Computed properties of HfTiTe4 (P-3m1)

This crystal was built from ZrTiS4 (P-3m1) by replacing Zr by Hf, then replacing S by Te.

Our DFT code relaxed the cell in PBE+D3(BJ), with our DFT code's soft PAW datasets, plane waves to 420 eV, Gaussian smearing of 0.1 eV.

Computing times, on virtual CPUs of a shared Intel Xeon (Granite Rapids) server
Method | k-points | One run
PBE+D3(BJ) (our DFT code) | 11×11×3 | 67 s on 1 CPU
r2SCAN+rVV10 (VASP) | 11×11×3 | not given
HSEsol (our DFT code) | 6×6×2 | 84 s on 4 CPUs
One run is the wall time to compute the 6-atom cell from scratch, at fixed geometry with those k-points, plus any analysis of its bands, orbitals and charges, which differs between methods.

The density of states is a broadened average over interpolated bands, and can be 20% or more from the value at the Fermi level itself.

{"space_group": "P-3m1 (No. 164)", "abc_angstrom": [3.793, 3.793, 12.931], "angles": [90, 90, 120], "sites": [["Te", "2d", 0.3333, 0.6667, 0.1306], ["Te", "2d", 0.6667, 0.3333, 0.358], ["Ti", "1a", 0, 0, 0], ["Hf", "1b", 0, 0, 0.5]]}

Property | PBE+D3(BJ)
Formation energy (eV/atom) | −0.749
Volume per atom (Å³) | 26.85
Bulk modulus (GPa) | 36
Density of states at E_F (states/eV per atom) | 0.39
Shear modulus (GPa) | 26
Highest phonon at Γ (cm⁻¹) | 271

It has no band gap in PBE+D3(BJ), and the states at the Fermi level are mainly Ti d and Te p.

At 0 K, PBE+D3(BJ) finds no imaginary vibration at the zone centre.